Relaxed structures: Sr3MgIn

Films of Sr3MgIn were cut with (001) or (010) faces. Each has the bulk's composition, and bare surfaces. Indices refer to the conventional cell of the ordered crystal (C2/c). On the tetragonal axes of the simpler crystal in which Mg and In aren't told apart, (001) is of the type {110} and (010) is of the type {001}. The in-plane lattice was held at the bulk's, and all atoms relaxed.

Sr3MgIn (Cmcm), relaxed in PBEsol:
{"group": "Cmcm", "cell": {"a": 5.773, "b": 22.096, "c": 5.767}, "sites": [["In", "4c", 0, 0.1592, 0.75], ["Mg", "4c", 0, 0.3393, 0.75], ["Sr", "4c", 0, 0.0713, 0.25], ["Sr", "4c", 0, 0.2495, 0.25], ["Sr", "4c", 0, 0.4282, 0.25]]}

Sr3MgIn (Cmcm), relaxed in r2SCAN+SOC:
{"group": "Cmcm", "cell": {"a": 5.844, "b": 22.71, "c": 5.842}, "sites": [["In", "4c", 0, 0.1603, 0.75], ["Mg", "4c", 0, 0.3389, 0.75], ["Sr", "4c", 0, 0.073, 0.25], ["Sr", "4c", 0, 0.2497, 0.25], ["Sr", "4c", 0, 0.4269, 0.25]]}

The (001) surface of Sr3MgIn (Cmcm), 8.7 Å film, relaxed in r2SCAN:
15
Lattice="5.8468 0 0 -2.9234 11.3539 0 0 0 18.7714" pbc="T T F"
Sr -0.051 5.739 6.399
Sr -0.051 9.648 6.362
Mg 2.873 3.683 6.465
Sr -0.051 1.604 6.576
In 2.873 7.713 6.625
Sr 2.873 1.622 9.386
In -0.051 3.666 9.386
Sr 2.873 5.672 9.386
Mg -0.051 7.704 9.386
Sr 2.873 9.733 9.386
In 2.873 7.713 12.146
Sr -0.051 1.604 12.196
Mg 2.873 3.683 12.306
Sr -0.051 5.739 12.373
Sr -0.051 9.648 12.409

The (001) surface of Sr3MgIn (Cmcm), 8.7 Å film, relaxed in PBEsol:
15
Lattice="5.7735 0 0 -2.8868 11.0479 0 0 0 18.7714" pbc="T T F"
Sr -0.05 5.579 6.43
Sr -0.05 9.423 6.409
Mg 2.837 3.564 6.532
Sr -0.05 1.521 6.615
In 2.837 7.53 6.664
Sr 2.837 1.536 9.386
In -0.05 3.55 9.386
Sr 2.837 5.528 9.386
Mg -0.05 7.514 9.386
Sr 2.837 9.511 9.386
In 2.837 7.53 12.107
Sr -0.05 1.521 12.156
Mg 2.837 3.564 12.239
Sr -0.05 5.579 12.342
Sr -0.05 9.423 12.362

The (010) surface of Sr3MgIn (Cmcm), 11.0 Å film, relaxed in r2SCAN:
10
Lattice="5.845 0.0203 0 -0.0203 5.8468 0 0 0 20.8886" pbc="T T F"
Sr 4.384 0.015 6.469
Sr 1.451 2.928 6.469
In 1.461 0.005 8.351
Mg 4.374 2.939 8.387
Sr 4.384 0.015 10.444
Sr 1.451 2.928 10.444
Mg 1.461 0.005 12.501
In 4.374 2.939 12.538
Sr 4.384 0.015 14.42
Sr 1.451 2.928 14.42

The (010) surface of Sr3MgIn (Cmcm), 11.0 Å film, relaxed in PBEsol:
10
Lattice="5.7671 0.02 0 -0.02 5.7735 0 0 0 20.8886" pbc="T T F"
Sr 4.325 0.015 6.536
Sr 1.432 2.892 6.537
In 1.442 0.005 8.402
Mg 4.315 2.902 8.458
Sr 4.325 0.015 10.444
Sr 1.432 2.892 10.445
Mg 1.442 0.005 12.43
In 4.315 2.902 12.487
Sr 4.325 0.015 14.352
Sr 1.432 2.892 14.352

The (010) surface of Sr3MgIn (Cmcm), 11.0 Å film, relaxed in r2SCAN+SOC:
10
Lattice="5.8429 0.0202 0 -0.0203 5.8448 0 0 0 20.8886" pbc="T T F"
Sr 4.382 0.015 6.469
Sr 1.451 2.927 6.469
In 1.461 0.005 8.351
Mg 4.372 2.938 8.387
Sr 4.382 0.015 10.444
Sr 1.451 2.927 10.444
Mg 1.461 0.005 12.502
In 4.372 2.938 12.537
Sr 4.382 0.015 14.42
Sr 1.451 2.927 14.42
